Computed properties of BeHg4S4Te (R3m)

This crystal was built from CdZn4S4Te (R3m; itself made from ZnS by substitution) by replacing Cd by Be, then replacing Zn by Hg.

Method
Structure relaxed by r2SCAN in a DFT program. Relaxed separately: PBEsol and the machine-learned potential PET-OMAD-S.

Computing times, on virtual CPUs of a shared AMD EPYC server
Method | k-points | One run
r2SCAN | 6×6×6 | 91 s on 1 CPU
PBEsol | 6×6×6 | 44 s on 1 CPU
r2SCAN+D4 | 6×6×6 | 52 s on 1 CPU
HSE06 | 6×6×6 | 83 s on 8 CPUs
HSEsol | 6×6×6 | 66 s on 8 CPUs
PET-OMAD-S | n/a | under 1 s on 1 CPU
One run is the wall time to compute the 10-atom cell from scratch, at fixed geometry with those k-points, plus any analysis of its bands, orbitals and charges, which differs between methods.

A machine-learned potential finds that this structure, once disturbed, distorts and gains at least 60 meV per atom. The formation energy's elemental references include the S8 molecule.

Properties
Method | Formation energy (eV/atom) | Volume per atom (Å³) | Highest TO phonon at Γ (cm⁻¹)
r2SCAN | −0.274 | 25.32 | 613
PBEsol | −0.229 | 24.65 | 600
PET-OMAD-S | −0.230 | 24.48 | 591

It has no band gap in r2SCAN. It has none in HSE06 or HSEsol either.

Stability
At 0 K, r2SCAN finds no imaginary vibration at the zone centre, though PET-OMAD-S finds it unstable, with imaginary vibration in a supercell of 40 atoms (down to 65i cm⁻¹).

Structure
data_BeHg4S4Te
_symmetry_space_group_name_H-M 'R3m'
_symmetry_Int_Tables_number 160
_cell_length_a 4.112
_cell_length_b 4.112
_cell_length_c 51.873
_cell_angle_alpha 90
_cell_angle_beta 90
_cell_angle_gamma 120
loop_
_atom_site_label
_atom_site_fract_x
_atom_site_fract_y
_atom_site_fract_z
S1 0 0 0.3218
S2 0 0 0.9203
S3 0 0 0.5195
S4 0 0 0.0383
Hg1 0 0 0.273
Hg2 0 0 0.872
Hg3 0 0 0.4718
Hg4 0 0 0.7237
Be1 0 0 0.999
Te1 0 0 0.7772

Be has 4 S at 2.04 to 2.44 Å.